Relaxed structures: WMoS2Se2

One point defect at a time was put into WMoS2Se2: S vacancy (site 2 of 4); S-on-Se antisite (site 4 of 4); Mo vacancy (site 2 of 2). The perfect cell has 24 atoms. Its lattice was held, and the atoms relaxed.

A neutral S vacancy (site 2 of 4) in WMoS2Se2 (Pm), 24-atom cell, relaxed in r2SCAN+D3(BJ):
23
Lattice="5.596 3.2326 -0.0001 -5.596 3.2326 0.0001 -0.0001 3.2326 12.7427" pbc="T T T"
S 1.86 1.616 1.577
S -0.939 3.232 1.574
S 4.657 3.233 1.574
S 1.861 4.849 1.578
Mo 0.926 3.233 3.098
Mo -1.869 4.849 3.093
Mo 3.726 4.849 3.097
Mo 0.926 6.465 3.098
Se -0.942 3.235 4.79
Se -3.732 4.849 4.785
Se 1.862 4.849 4.788
Se -0.942 6.463 4.79
Se 0.939 3.236 7.92
Se 0.939 6.462 7.92
S 3.728 4.849 8.049
W -0.996 3.279 9.594
W -3.621 4.849 9.593
W 1.901 4.849 9.586
W -0.996 6.419 9.594
S -1.826 8.082 11.118
S -1.85 4.849 11.167
Se -4.674 6.44 11.248
Se 0.922 6.491 11.248

A neutral S vacancy (site 2 of 4) in WMoS2Se2 (Pm), 24-atom cell, relaxed in rVV10:
23
Lattice="5.6833 3.2834 -0.0001 -5.6833 3.2834 0.0001 -0.0001 3.2834 12.8326" pbc="T T T"
S 1.889 1.642 1.576
S -0.953 3.283 1.573
S 4.73 3.284 1.572
S 1.891 4.925 1.578
Mo 0.941 3.284 3.117
Mo -1.897 4.925 3.111
Mo 3.786 4.925 3.116
Mo 0.941 6.566 3.117
Se -0.957 3.286 4.843
Se -3.788 4.925 4.838
Se 1.893 4.925 4.84
Se -0.957 6.564 4.843
Se 0.951 3.286 7.954
Se 0.951 6.564 7.954
S 3.787 4.925 8.09
W 1.932 4.925 9.649
W -1.017 3.335 9.659
W -3.67 4.925 9.657
W -1.017 6.515 9.659
S -1.856 8.209 11.206
S -1.879 4.925 11.263
Se -4.748 6.542 11.344
Se 0.936 6.591 11.344

A neutral S-on-Se antisite (site 4 of 4) in WMoS2Se2 (Pm), 24-atom cell, relaxed in r2SCAN+D3(BJ):
24
Lattice="5.596 3.2326 -0.0001 -5.596 3.2326 0.0001 -0.0001 3.2326 12.7427" pbc="T T T"
S 1.875 1.618 1.594
S -0.927 3.233 1.56
S 4.666 3.233 1.592
S 1.875 4.848 1.594
Mo 0.922 3.233 3.11
Mo -1.849 4.834 3.109
Mo 3.747 4.864 3.109
Mo 0.938 6.465 3.11
S -0.926 3.233 4.642
Se -3.721 4.849 4.8
Se 1.875 4.849 4.8
Se -0.929 6.465 4.803
Se 0.918 3.233 7.912
Se 0.923 6.465 7.916
S -1.869 4.848 8.042
S 3.727 4.85 8.042
W -0.973 3.233 9.591
W 1.892 4.848 9.59
W -3.704 4.85 9.59
W -0.973 6.465 9.59
S -1.87 4.849 11.139
S -1.87 8.081 11.139
Se -4.674 6.465 11.27
Se 0.924 6.465 11.268

A neutral S-on-Se antisite (site 4 of 4) in WMoS2Se2 (Pm), 24-atom cell, relaxed in rVV10:
24
Lattice="5.6833 3.2834 -0.0001 -5.6833 3.2834 0.0001 -0.0001 3.2834 12.8326" pbc="T T T"
S 1.905 1.643 1.592
S -0.941 3.283 1.554
S 4.74 3.283 1.589
S 1.905 4.924 1.592
Mo 0.937 3.283 3.127
Mo -1.875 4.909 3.126
Mo 3.808 4.941 3.126
Mo 0.954 6.567 3.127
S -0.939 3.283 4.682
Se -3.777 4.925 4.851
Se 1.906 4.925 4.851
Se -0.943 6.567 4.855
Se 0.93 3.283 7.948
Se 0.936 6.567 7.953
S -1.898 4.924 8.087
S 3.785 4.926 8.087
W -0.991 3.283 9.661
W -3.761 4.927 9.659
W 1.922 4.923 9.659
W -0.991 6.567 9.659
S -1.899 4.926 11.232
S -1.899 8.208 11.232
Se -4.748 6.567 11.372
Se 0.936 6.567 11.37

A neutral Mo vacancy (site 2 of 2) in WMoS2Se2 (Pm), 24-atom cell, relaxed in r2SCAN+D3(BJ):
23
Lattice="5.596 3.2326 -0.0001 -5.596 3.2326 0.0001 -0.0001 3.2326 12.7427" pbc="T T T"
S 1.701 1.616 1.43
S 1.734 4.848 1.543
S 4.537 3.15 1.72
S -1.059 3.314 1.72
Mo 0.95 3.113 3.034
Mo 3.677 4.848 2.954
Mo 0.95 6.584 3.034
Se -3.326 4.848 4.553
Se 1.758 4.848 4.688
Se -0.808 2.853 4.879
Se -0.808 6.843 4.879
Se 0.92 3.23 7.934
Se 0.92 6.466 7.934
S -1.872 4.848 8.063
S 3.713 4.848 8.071
W -0.979 3.232 9.612
W -3.708 4.848 9.613
W 1.88 4.848 9.617
W -0.979 6.465 9.612
S -1.874 4.848 11.164
S -1.877 8.081 11.161
Se -4.685 6.462 11.291
Se 0.911 6.467 11.291

A neutral Mo vacancy (site 2 of 2) in WMoS2Se2 (Pm), 24-atom cell, relaxed in rVV10:
23
Lattice="5.6833 3.2834 -0.0001 -5.6833 3.2834 0.0001 -0.0001 3.2834 12.8326" pbc="T T T"
S 1.738 1.641 1.435
S 1.768 4.925 1.546
S 4.618 3.199 1.717
S -1.065 3.367 1.718
Mo 3.748 4.925 2.967
Mo 0.968 3.161 3.056
Mo 0.968 6.688 3.056
Se -3.381 4.925 4.629
Se 1.8 4.925 4.739
Se -0.827 2.933 4.921
Se -0.827 6.916 4.921
Se 0.93 3.282 7.967
Se 0.93 6.567 7.967
S -1.905 4.925 8.105
S 3.766 4.925 8.114
W -1.001 3.283 9.677
W -3.769 4.925 9.678
W 1.907 4.925 9.683
W -1.001 6.566 9.677
S -1.91 8.208 11.25
S -1.907 4.925 11.253
Se -4.764 6.564 11.389
Se 0.92 6.569 11.389
